Relaxed structures: Ga2AlP3

Hydrostatic pressure was applied to Ga2AlP3. The atoms and the lattice relaxed at each pressure.

Ga2AlP3 (I-4m2), at 1.5 GPa, relaxed in r2SCAN (VASP):
{"group": "I-4m2", "cell": {"a": 3.839, "c": 16.267}, "sites": [["Al", "2a", 0, 0, 0], ["Ga", "4e", 0, 0, 0.3331], ["P", "2c", 0, 0.5, 0.25], ["P", "4f", 0, 0.5, 0.5833]]}

Ga2AlP3 (I-4m2), at 1.5 GPa, relaxed in PBEsol (VASP):
{"group": "I-4m2", "cell": {"a": 3.833, "c": 16.239}, "sites": [["Al", "2a", 0, 0, 0], ["Ga", "4e", 0, 0, 0.333], ["P", "2c", 0, 0.5, 0.25], ["P", "4f", 0, 0.5, 0.5837]]}

Ga2AlP3 (I-4m2), at 3 GPa, relaxed in r2SCAN (VASP):
{"group": "I-4m2", "cell": {"a": 3.82, "c": 16.185}, "sites": [["Al", "2a", 0, 0, 0], ["Ga", "4e", 0, 0, 0.3331], ["P", "2c", 0, 0.5, 0.25], ["P", "4f", 0, 0.5, 0.5834]]}

Ga2AlP3 (I-4m2), at 3 GPa, relaxed in PBEsol (VASP):
{"group": "I-4m2", "cell": {"a": 3.813, "c": 16.153}, "sites": [["Al", "2a", 0, 0, 0], ["Ga", "4e", 0, 0, 0.333], ["P", "2c", 0, 0.5, 0.25], ["P", "4f", 0, 0.5, 0.5837]]}

Ga2AlP3 (I-4m2), at 4.5 GPa, relaxed in r2SCAN (VASP):
{"group": "I-4m2", "cell": {"a": 3.802, "c": 16.108}, "sites": [["Al", "2a", 0, 0, 0], ["Ga", "4e", 0, 0, 0.3331], ["P", "2c", 0, 0.5, 0.25], ["P", "4f", 0, 0.5, 0.5834]]}

Ga2AlP3 (I-4m2), at 4.5 GPa, relaxed in PBEsol (VASP):
{"group": "I-4m2", "cell": {"a": 3.794, "c": 16.074}, "sites": [["Al", "2a", 0, 0, 0], ["Ga", "4e", 0, 0, 0.333], ["P", "2c", 0, 0.5, 0.25], ["P", "4f", 0, 0.5, 0.5838]]}

Ga2AlP3 (I-4m2), at 6 GPa, relaxed in r2SCAN (VASP):
{"group": "I-4m2", "cell": {"a": 3.785, "c": 16.035}, "sites": [["Al", "2a", 0, 0, 0], ["Ga", "4e", 0, 0, 0.3331], ["P", "2c", 0, 0.5, 0.25], ["P", "4f", 0, 0.5, 0.5834]]}

Ga2AlP3 (I-4m2), at 6 GPa, relaxed in PBEsol (VASP):
{"group": "I-4m2", "cell": {"a": 3.776, "c": 15.999}, "sites": [["Al", "2a", 0, 0, 0], ["Ga", "4e", 0, 0, 0.333], ["P", "2c", 0, 0.5, 0.25], ["P", "4f", 0, 0.5, 0.5838]]}
